Relaxed structures: NiPt

Films of NiPt with (10-10) faces were cut to different thicknesses. Each has the bulk's composition, and bare surfaces. Indices refer to the conventional cell of the ordered crystal (R-3m). On the cubic axes of the simpler crystal in which Ni and Pt aren't told apart, (10-10) is of the type {211}. The in-plane lattice was held at the bulk's, and all atoms relaxed.

The (10-10) surface of NiPt (R-3m), 3.8 Å film, spin-polarized, relaxed in LDA (VASP):
10
Lattice="12.4245 0 0 0 2.6661 0 0 0 16.0786" pbc="T T F"
Pt 4.045 1.333 6.661
Ni 10.257 1.333 6.794
Pt 8.167 0 7.131
Ni 2.014 0 7.351
Pt 0 1.333 8.039
Ni 6.212 1.333 8.039
Ni 10.41 0 8.728
Pt 4.258 0 8.948
Ni 2.167 1.333 9.285
Pt 8.38 1.333 9.418

The (10-10) surface of NiPt (R-3m), 4.6 Å film, spin-polarized, relaxed in LDA (VASP):
12
Lattice="12.4245 0 0 0 2.6661 0 0 0 16.8483" pbc="T T F"
Ni 10.215 1.333 6.743
Pt 4.079 1.333 6.776
Pt 8.202 0 7.255
Ni 2.071 0 7.388
Pt 12.416 1.333 7.724
Ni 6.189 1.333 8.085
Ni 10.377 0 8.763
Pt 4.15 0 9.124
Ni 2.07 1.333 9.461
Pt 8.364 1.333 9.593
Pt 0.062 0 10.072
Ni 6.351 0 10.105

The (10-10) surface of NiPt (R-3m), 5.4 Å film, spin-polarized, relaxed in LDA (VASP):
14
Lattice="12.4245 0 0 0 2.6661 0 0 0 17.6179" pbc="T T F"
Pt 4.049 1.333 6.539
Ni 10.255 1.333 6.812
Ni 2.055 0 7.364
Pt 8.242 0 7.39
Pt 0.03 1.333 7.846
Ni 6.209 1.333 8.042
Pt 4.141 0 8.809
Ni 10.354 0 8.809
Ni 2.074 1.333 9.576
Pt 8.253 1.333 9.772
Pt 0.041 0 10.228
Ni 6.228 0 10.254
Ni 10.453 1.333 10.806
Pt 4.234 1.333 11.079

The (10-10) surface of NiPt (R-3m), 6.2 Å film, spin-polarized, relaxed in LDA (VASP):
16
Lattice="12.4245 0 0 0 2.6661 0 0 0 18.3876" pbc="T T F"
Pt 3.996 1.333 6.621
Ni 10.278 1.333 6.822
Pt 8.211 0 7.171
Ni 2.034 0 7.466
Ni 6.177 1.333 7.924
Pt 12.42 1.333 7.979
Ni 10.356 0 8.814
Pt 4.231 0 8.908
Pt 8.194 1.333 9.48
Ni 2.068 1.333 9.574
Pt 0.004 0 10.408
Ni 6.247 0 10.463
Ni 10.391 1.333 10.922
Pt 4.214 1.333 11.216
Ni 2.147 0 11.566
Pt 8.429 0 11.766
